Relaxed structures: CoPt2Pd

Films of CoPt2Pd with (110) faces were cut to different thicknesses. Each has the bulk's composition, and bare surfaces. The in-plane lattice was held at the bulk's, and all atoms relaxed.

The (110) surface of CoPt2Pd (P4/mmm), 3.8 Å film, spin-polarized, relaxed in r2SCAN:
8
Lattice="7.7174 0 0 0 3.8385 0 0 0 14.9117" pbc="T T F"
Pt 1.788 0 6.545
Pt 5.929 0 6.545
Pd 3.859 1.919 6.471
Co 0 1.919 6.569
Co 0 0 8.343
Pd 3.859 0 8.441
Pt 1.788 1.919 8.366
Pt 5.929 1.919 8.366

The (110) surface of CoPt2Pd (P4/mmm), 5.7 Å film, spin-polarized, relaxed in r2SCAN:
12
Lattice="7.7174 0 0 0 3.8385 0 0 0 16.8235" pbc="T T F"
Pd 3.859 1.919 6.421
Pt 1.789 0 6.541
Pt 5.928 0 6.541
Co 0 1.919 6.596
Co 0 0 8.412
Pd 3.859 0 8.412
Pt 1.83 1.919 8.412
Pt 5.887 1.919 8.412
Co 0 1.919 10.227
Pt 1.789 0 10.282
Pt 5.928 0 10.282
Pd 3.859 1.919 10.403

The (110) surface of CoPt2Pd (P4/mmm), 7.6 Å film, spin-polarized, relaxed in r2SCAN:
16
Lattice="7.7174 0 0 0 3.8385 0 0 0 18.7352" pbc="T T F"
Pd 3.859 1.919 6.412
Pt 1.771 0 6.531
Pt 5.946 0 6.531
Co 0 1.919 6.626
Co 0 0 8.414
Pd 3.859 0 8.364
Pt 1.829 1.919 8.418
Pt 5.888 1.919 8.418
Pt 1.829 0 10.317
Pt 5.888 0 10.317
Co 0 1.919 10.321
Pd 3.859 1.919 10.371
Co 0 0 12.109
Pt 1.771 1.919 12.204
Pt 5.946 1.919 12.204
Pd 3.859 0 12.323
